Relaxed structures: CoAg3Zn4

Films of CoAg3Zn4 with (110) faces were cut to different thicknesses. Each has the bulk's composition, and bare surfaces. Indices refer to the conventional cell of the ordered crystal (P4/mmm). The in-plane lattice was held at the bulk's, and all atoms relaxed.

CoAg3Zn4 (P4/mmm), relaxed in r2SCAN:
{"group": "P4/mmm", "cell": {"a": 2.863, "c": 14.143}, "sites": [["Ag", "1b", 0, 0, 0.5], ["Ag", "2g", 0, 0, 0.2309], ["Co", "1a", 0, 0, 0], ["Zn", "2h", 0.5, 0.5, 0.0977], ["Zn", "2h", 0.5, 0.5, 0.3646]]}

CoAg3Zn4 (P4/mmm), relaxed in PBEsol:
{"group": "P4/mmm", "cell": {"a": 2.843, "c": 14.042}, "sites": [["Ag", "1b", 0, 0, 0.5], ["Ag", "2g", 0, 0, 0.232], ["Co", "1a", 0, 0, 0], ["Zn", "2h", 0.5, 0.5, 0.0995], ["Zn", "2h", 0.5, 0.5, 0.3653]]}

The (110) surface of CoAg3Zn4 (P4/mmm), 4.0 Å film, spin-polarized, relaxed in r2SCAN:
16
Lattice="14.1418 0 0 0 4.0492 0 0 0 15.0106" pbc="T T F"
Ag 3.523 2.025 6.319
Ag 10.618 2.025 6.319
Ag 7.071 2.025 6.398
Zn 1.772 0 6.475
Zn 5.264 0 6.53
Zn 8.877 0 6.53
Zn 12.37 0 6.475
Co 0 2.025 6.901
Co 0 0 8.109
Zn 1.772 2.025 8.536
Zn 5.264 2.025 8.48
Zn 8.877 2.025 8.48
Zn 12.37 2.025 8.536
Ag 7.071 0 8.613
Ag 3.523 0 8.692
Ag 10.618 0 8.692

The (110) surface of CoAg3Zn4 (P4/mmm), 4.0 Å film, spin-polarized, relaxed in PBEsol:
16
Lattice="14.0417 0 0 0 4.0212 0 0 0 15.0106" pbc="T T F"
Zn 1.64 0 6.371
Zn 12.402 0 6.371
Ag 3.38 2.011 6.397
Ag 10.662 2.011 6.397
Zn 5.171 0 6.545
Zn 8.871 0 6.545
Ag 7.021 2.011 6.459
Co 0 2.011 6.933
Co 0 0 8.077
Zn 5.171 2.011 8.465
Zn 8.871 2.011 8.465
Ag 3.38 0 8.613
Ag 7.021 0 8.552
Ag 10.662 0 8.613
Zn 1.64 2.011 8.639
Zn 12.402 2.011 8.639

The (110) surface of CoAg3Zn4 (P4/mmm), 6.0 Å film, spin-polarized, relaxed in r2SCAN:
24
Lattice="14.1418 0 0 0 4.0492 0 0 0 17.0212" pbc="T T F"
Ag 3.345 2.025 6.411
Ag 7.071 2.025 6.45
Ag 10.797 2.025 6.411
Zn 1.497 0 6.49
Zn 5.197 0 6.484
Zn 8.945 0 6.484
Zn 12.644 0 6.49
Co 0 2.025 6.731
Co 0 0 8.511
Ag 3.405 0 8.511
Ag 7.071 0 8.511
Ag 10.737 0 8.511
Zn 1.649 2.025 8.511
Zn 5.203 2.025 8.511
Zn 8.939 2.025 8.511
Zn 12.493 2.025 8.511
Co 0 2.025 10.29
Zn 1.497 0 10.532
Zn 5.197 0 10.537
Zn 8.945 0 10.537
Zn 12.644 0 10.532
Ag 3.345 2.025 10.61
Ag 7.071 2.025 10.571
Ag 10.797 2.025 10.61

The (110) surface of CoAg3Zn4 (P4/mmm), 6.0 Å film, spin-polarized, relaxed in PBEsol:
24
Lattice="14.0417 0 0 0 4.0212 0 0 0 17.0212" pbc="T T F"
Ag 3.301 2.011 6.429
Ag 10.741 2.011 6.429
Zn 1.43 0 6.483
Zn 5.151 0 6.476
Zn 8.89 0 6.476
Zn 12.612 0 6.483
Ag 7.021 2.011 6.484
Co 0 2.011 6.853
Co 0 0 8.511
Ag 3.393 0 8.511
Ag 7.021 0 8.511
Ag 10.648 0 8.511
Zn 1.66 2.011 8.511
Zn 5.163 2.011 8.511
Zn 8.879 2.011 8.511
Zn 12.382 2.011 8.511
Co 0 2.011 10.168
Zn 1.43 0 10.538
Zn 5.151 0 10.545
Zn 8.89 0 10.545
Zn 12.612 0 10.538
Ag 7.021 2.011 10.537
Ag 3.301 2.011 10.592
Ag 10.741 2.011 10.592

The (110) surface of CoAg3Zn4 (P4/mmm), 8.0 Å film, spin-polarized, relaxed in r2SCAN:
32
Lattice="14.1418 0 0 0 4.0492 0 0 0 19.0319" pbc="T T F"
Ag 3.321 2.025 6.416
Ag 7.071 2.025 6.369
Ag 10.821 2.025 6.416
Zn 1.482 0 6.515
Zn 5.24 0 6.452
Zn 8.902 0 6.452
Zn 12.66 0 6.515
Co 0 2.025 6.737
Zn 5.247 2.025 8.413
Zn 8.895 2.025 8.413
Ag 3.447 0 8.492
Ag 7.071 0 8.513
Ag 10.695 0 8.492
Zn 1.622 2.025 8.549
Zn 12.52 2.025 8.549
Co 0 0 8.588
Co 0 2.025 10.444
Zn 1.622 0 10.483
Zn 12.52 0 10.483
Ag 3.447 2.025 10.54
Ag 7.071 2.025 10.518
Ag 10.695 2.025 10.54
Zn 5.247 0 10.619
Zn 8.895 0 10.619
Co 0 0 12.294
Zn 1.482 2.025 12.517
Zn 12.66 2.025 12.517
Ag 3.321 0 12.615
Ag 10.821 0 12.615
Zn 5.24 2.025 12.579
Zn 8.902 2.025 12.579
Ag 7.071 0 12.662

The (110) surface of CoAg3Zn4 (P4/mmm), 8.0 Å film, spin-polarized, relaxed in PBEsol:
32
Lattice="14.0417 0 0 0 4.0212 0 0 0 19.0319" pbc="T T F"
Zn 1.428 0 6.391
Zn 12.614 0 6.391
Zn 5.164 0 6.541
Zn 8.877 0 6.541
Ag 3.215 2.011 6.479
Ag 7.021 2.011 6.504
Ag 10.827 2.011 6.479
Co 0 2.011 6.759
Co 0 0 8.385
Ag 3.308 0 8.494
Ag 7.021 0 8.549
Ag 10.734 0 8.494
Zn 5.132 2.011 8.463
Zn 8.909 2.011 8.463
Zn 1.465 2.011 8.626
Zn 12.577 2.011 8.626
Zn 1.465 0 10.406
Zn 12.577 0 10.406
Ag 3.308 2.011 10.538
Ag 7.021 2.011 10.483
Ag 10.734 2.011 10.538
Zn 5.132 0 10.569
Zn 8.909 0 10.569
Co 0 2.011 10.647
Co 0 0 12.273
Ag 7.021 0 12.527
Zn 5.164 2.011 12.491
Zn 8.877 2.011 12.491
Ag 3.215 0 12.553
Ag 10.827 0 12.553
Zn 1.428 2.011 12.641
Zn 12.614 2.011 12.641

The (110) surface of CoAg3Zn4 (P4/mmm), 10.1 Å film, relaxed in r2SCAN:
40
Lattice="14.1418 0 0 0 4.0492 0 0 0 21.0425" pbc="T T F"
Zn 1.382 0 6.424
Zn 12.76 0 6.424
Ag 3.208 2.025 6.441
Ag 10.933 2.025 6.441
Ag 7.071 2.025 6.522
Zn 5.161 0 6.57
Zn 8.98 0 6.57
Co 0 2.025 6.618
Co 0 0 8.476
Ag 3.253 0 8.494
Ag 10.888 0 8.494
Zn 1.411 2.025 8.539
Zn 5.131 2.025 8.466
Zn 9.011 2.025 8.466
Zn 12.731 2.025 8.539
Ag 7.071 0 8.553
Zn 1.38 0 10.521
Zn 5.144 0 10.521
Zn 8.998 0 10.521
Zn 12.761 0 10.521
Co 0 2.025 10.521
Ag 3.273 2.025 10.521
Ag 7.071 2.025 10.521
Ag 10.868 2.025 10.521
Ag 3.253 0 12.548
Ag 7.071 0 12.49
Ag 10.888 0 12.548
Zn 1.411 2.025 12.503
Zn 12.731 2.025 12.503
Co 0 0 12.567
Zn 5.131 2.025 12.576
Zn 9.011 2.025 12.576
Co 0 2.025 14.424
Zn 5.161 0 14.473
Zn 8.98 0 14.473
Ag 7.071 2.025 14.521
Zn 1.382 0 14.619
Zn 12.76 0 14.619
Ag 3.208 2.025 14.601
Ag 10.933 2.025 14.601

The (110) surface of CoAg3Zn4 (P4/mmm), 10.1 Å film, relaxed in PBEsol:
40
Lattice="14.0417 0 0 0 4.0212 0 0 0 21.0425" pbc="T T F"
Zn 1.402 0 6.445
Zn 12.64 0 6.445
Ag 3.213 2.011 6.479
Ag 7.021 2.011 6.525
Ag 10.829 2.011 6.479
Zn 5.133 0 6.554
Zn 8.908 0 6.554
Co 0 2.011 6.699
Co 0 0 8.473
Ag 3.266 0 8.512
Ag 7.021 0 8.549
Ag 10.776 0 8.512
Zn 5.119 2.011 8.466
Zn 8.923 2.011 8.466
Zn 1.445 2.011 8.573
Zn 12.597 2.011 8.573
Zn 1.392 0 10.521
Zn 5.135 0 10.521
Zn 8.907 0 10.521
Zn 12.65 0 10.521
Co 0 2.011 10.521
Ag 3.29 2.011 10.521
Ag 7.021 2.011 10.521
Ag 10.752 2.011 10.521
Ag 3.266 0 12.531
Ag 7.021 0 12.493
Ag 10.776 0 12.531
Zn 1.445 2.011 12.469
Zn 12.597 2.011 12.469
Co 0 0 12.57
Zn 5.119 2.011 12.577
Zn 8.923 2.011 12.577
Co 0 2.011 14.344
Zn 5.133 0 14.489
Zn 8.908 0 14.489
Ag 7.021 2.011 14.517
Zn 1.402 0 14.598
Zn 12.64 0 14.598
Ag 3.213 2.011 14.563
Ag 10.829 2.011 14.563
